Relaxed structures: La3Au3Bi2SbH3

In La3Au3Bi2SbH3, a fraction x of the Bi atoms was replaced by P. Every composition used one cell of 12 atoms with 2 of these sites, and the atoms and the lattice relaxed.

La3Au3Bi2SbH3 (R3), relaxed in rMS-RPBEl (VASP):
{"group": "R3", "cell": {"a": 7.993, "c": 14.01}, "sites": [["Au", "9b", 0.0023, 0.6802, 0.858], ["Bi", "3a", 0, 0, 0.1302], ["Bi", "3a", 0, 0, 0.4664], ["H", "9b", 0.0016, 0.6701, 0.3156], ["La", "9b", 0.0075, 0.3381, 0.3193], ["Sb", "3a", 0, 0, 0.7978]]}

La3Au3Bi2SbH3 (R3), relaxed in r2SCAN+D3(BJ)-ATM+SOC (our DFT code):
{"group": "R3", "cell": {"a": 7.986, "c": 13.98}, "sites": [["Au", "9b", 0.0026, 0.6811, 0.8601], ["Bi", "3a", 0, 0, 0.1285], ["Bi", "3a", 0, 0, 0.4648], ["H", "9b", 0.0022, 0.6639, 0.9824], ["La", "9b", 0.007, 0.3375, 0.3187], ["Sb", "3a", 0, 0, 0.7961]]}

La3Au3Bi2SbH3 (R3), relaxed in HSEsol (our DFT code):
{"group": "R3", "cell": {"a": 7.934, "c": 13.808}, "sites": [["Au", "9b", 0.0024, 0.679, 0.8577], ["Bi", "3a", 0, 0, 0.1294], ["Bi", "3a", 0, 0, 0.4658], ["H", "9b", 0.001, 0.6693, 0.3163], ["La", "9b", 0.0071, 0.3376, 0.3196], ["Sb", "3a", 0, 0, 0.797]]}

La3Au3Bi2SbH3 (R3), relaxed in PBEsol+D3 (SIESTA):
{"group": "R3", "cell": {"a": 7.978, "c": 13.456}, "sites": [["Au", "9b", 0.0027, 0.6778, 0.8597], ["Bi", "3a", 0, 0, 0.125], ["Bi", "3a", 0, 0, 0.4615], ["H", "9b", 0.0005, 0.6689, 0.3213], ["La", "9b", 0.0071, 0.3377, 0.3166], ["Sb", "3a", 0, 0, 0.7939]]}

La3Au3BiSbPH3 (R3), relaxed in PBEsol (our DFT code):
{"group": "R3", "cell": {"a": 7.723, "c": 13.609}, "sites": [["Au", "9b", 0.0169, 0.714, 0.5168], ["Bi", "3a", 0, 0, 0.1431], ["H", "9b", 0.0041, 0.6758, 0.6459], ["La", "9b", 0.0216, 0.3492, 0.9944], ["P", "3a", 0, 0, 0.4566], ["Sb", "3a", 0, 0, 0.8022]]}

La3Au3BiSbPH3 (R3), relaxed in r2SCAN (our DFT code):
{"group": "R3", "cell": {"a": 7.794, "c": 13.963}, "sites": [["Au", "9b", 0.0218, 0.7197, 0.852], ["Bi", "3a", 0, 0, 0.4774], ["H", "9b", 0.0013, 0.673, 0.9763], ["La", "9b", 0.0232, 0.3506, 0.3284], ["P", "3a", 0, 0, 0.7899], ["Sb", "3a", 0, 0, 0.1357]]}

La3Au3BiSbPH3 (R3), relaxed in rMS-RPBEl (VASP):
{"group": "R3", "cell": {"a": 7.753, "c": 13.908}, "sites": [["Au", "9b", 0.0183, 0.7148, 0.8499], ["Bi", "3a", 0, 0, 0.4779], ["H", "9b", 0.0034, 0.6767, 0.9767], ["La", "9b", 0.0216, 0.3498, 0.329], ["P", "3a", 0, 0, 0.7911], ["Sb", "3a", 0, 0, 0.1372]]}

La3Au3BiSbPH3 (R3), relaxed in r2SCAN+D3(BJ)-ATM+SOC (our DFT code):
{"group": "R3", "cell": {"a": 7.759, "c": 13.833}, "sites": [["Au", "9b", 0.0215, 0.7183, 0.5186], ["Bi", "3a", 0, 0, 0.1431], ["H", "9b", 0.0019, 0.6729, 0.6434], ["La", "9b", 0.0225, 0.3506, 0.9948], ["P", "3a", 0, 0, 0.4577], ["Sb", "3a", 0, 0, 0.802]]}

La3Au3BiSbPH3 (R3), relaxed in HSEsol (our DFT code):
{"group": "R3", "cell": {"a": 7.7, "c": 13.724}, "sites": [["Au", "9b", 0.0175, 0.7141, 0.517], ["Bi", "3a", 0, 0, 0.1437], ["H", "9b", 0.0028, 0.6762, 0.6446], ["La", "9b", 0.0219, 0.3493, 0.9952], ["P", "3a", 0, 0, 0.4564], ["Sb", "3a", 0, 0, 0.8028]]}

La3Au3BiSbPH3 (R3), relaxed in PBEsol+D3 (SIESTA):
{"group": "R3", "cell": {"a": 7.712, "c": 13.448}, "sites": [["Au", "9b", 0.0168, 0.7151, 0.8518], ["Bi", "3a", 0, 0, 0.4738], ["H", "9b", 0.0047, 0.6767, 0.9814], ["La", "9b", 0.023, 0.3493, 0.3263], ["P", "3a", 0, 0, 0.7882], ["Sb", "3a", 0, 0, 0.1324]]}

La3Au3SbP2H3 (R3), relaxed in rMS-RPBEl (VASP):
{"group": "R3", "cell": {"a": 7.499, "c": 13.813}, "sites": [["Au", "9b", 0.033, 0.6964, 0.1778], ["H", "9b", 0.0152, 0.671, 0.3086], ["La", "9b", 0.0055, 0.3499, 0.6674], ["P", "3a", 0, 0, 0.1362], ["P", "3a", 0, 0, 0.4605], ["Sb", "3a", 0, 0, 0.8149]]}

La3Au3SbP2H3 (R3), relaxed in r2SCAN+D3(BJ)-ATM+SOC (our DFT code):
{"group": "R3", "cell": {"a": 7.494, "c": 13.766}, "sites": [["Au", "9b", 0.0359, 0.6991, 0.5125], ["H", "9b", 0.0143, 0.6698, 0.6417], ["La", "9b", 0.0061, 0.3504, 0.0001], ["P", "3a", 0, 0, 0.4694], ["P", "3a", 0, 0, 0.7936], ["Sb", "3a", 0, 0, 0.1474]]}

La3Au3SbP2H3 (R3), relaxed in HSEsol (our DFT code):
{"group": "R3", "cell": {"a": 7.452, "c": 13.631}, "sites": [["Au", "9b", 0.0336, 0.6967, 0.1784], ["H", "9b", 0.0141, 0.6707, 0.3097], ["La", "9b", 0.0058, 0.3499, 0.6668], ["P", "3a", 0, 0, 0.1351], ["P", "3a", 0, 0, 0.4594], ["Sb", "3a", 0, 0, 0.8138]]}

La3Au3SbP2H3 (R3), relaxed in PBEsol+D3 (SIESTA):
{"group": "R3", "cell": {"a": 7.452, "c": 13.389}, "sites": [["Au", "9b", 0.036, 0.6978, 0.5129], ["H", "9b", 0.0141, 0.6697, 0.646], ["La", "9b", 0.0072, 0.3518, 0.9978], ["P", "3a", 0, 0, 0.4683], ["P", "3a", 0, 0, 0.7907], ["Sb", "3a", 0, 0, 0.144]]}
